CaGd2NdSi8 (P-4m2)

The starting structure is that of Ca3LaSi8 (P-4m2), with the Ca on one of its sites replaced by Gd, and La replaced by Nd.

Method
VASP relaxed the atoms and the lattice in PBE+U, with PBE PAW potentials (Si, Ca_pv, Nd_3, Gd), a 520 eV cutoff, Gaussian smearing of 0.1 eV, U = 6 eV on Gd f and 5×5×2 k-points along the computed cell's own vectors. The spins are collinear and spin–orbit coupling is left out, so no moment has an orbital part. An atom's moment is the part within a sphere round it, so the atoms' moments needn't add up to the cell's. In a test, a search of spin orders like the one below ended with antiparallel spins for three in four known antiferromagnets, and with parallel ones for seven in eight ferromagnets.

Computing times, on virtual CPUs of a shared Intel Xeon server
Method | k-points | Work | Runs | Total CPU time
PBE+U (VASP) | 5×5×2 | 1 cell of 24 atoms, relaxed | 19 | 17 h
A total includes any relaxation, mostly from another method's geometry, and further runs for band edges, spin states, other properties or references, whose cells and meshes can differ.

The 4f electrons of Nd are frozen in the core, as in Nd³⁺, so no computed moment includes theirs. By Hund's rules the free ion has 3.27 μB, from spin and orbit together, and a crystal's field can lower that. The PBE+U formation energy is against the pure elements, each relaxed by the same method, and has no fitted corrections. In a test on known compounds, such values lay typically 0.05 eV per atom from measured enthalpies, and over 0.18 in one case of ten. It doesn't show whether the crystal is stable against other compounds.

Structure
The crystal is tetragonal (P-4m2). Its 24-atom cell in POSCAR format:
CaGd2NdSi8
1.0
-4.2586 -4.2586 0
-4.2586 4.2586 0
0 0 -13.4266
Si Ca Nd Gd
16 2 2 4
Direct
0 0 0.0869
0.5 0 0.5866
0.75 0.25 0.1654
0.75 0.75 0.6636
0 0 0.9131
0.5 0 0.4134
0.75 0.75 0.8346
0.75 0.25 0.3364
0.5 0.5 0.0869
0 0.5 0.5866
0.25 0.75 0.1654
0.25 0.25 0.6636
0.5 0.5 0.9131
0 0.5 0.4134
0.25 0.25 0.8346
0.25 0.75 0.3364
0 0 0.5
0.5 0.5 0.5
0.5 0 0
0 0.5 0
0.75 0.75 0.2509
0.75 0.25 0.7491
0.25 0.25 0.2509
0.25 0.75 0.7491

Spin moments in μB, without the 4f electrons of Nd, in the same order of atoms:
PBE+U: 0.00 0.00 0.00 0.00 0.00 0.00 0.00 0.00 0.00 0.00 0.00 0.00 0.00 0.00 0.00 0.00 0.00 0.00 0.00 0.00 6.92 6.92 −6.92 −6.92

Results
Net spin moment of the 24-atom cell, without the 4f electrons of Nd: PBE+U gives 0.00 μB
Formation energy: PBE+U gives −0.509 eV/atom
Volume: PBE+U gives 20.29 Å³ per atom

In PBE+U the state given has antiparallel spins that cancel, and no gap or one of under 0.1 eV. Its spins started with sizes of 7 μB on Gd. The cell was doubled to hold this order. The crystal was first relaxed from a start with parallel spins, and two other patterns of signs were then tried at that geometry. The lower lay 2 meV per atom of Gd below the first state, so it was relaxed in its turn and is the one given. The first had parallel spins, with a net moment of 28.46 μB for this cell. So small a difference leaves the true order open. The relaxation kept the symmetry of the atoms and their starting spins. Any distortions of under 0.02 Å were then averaged out.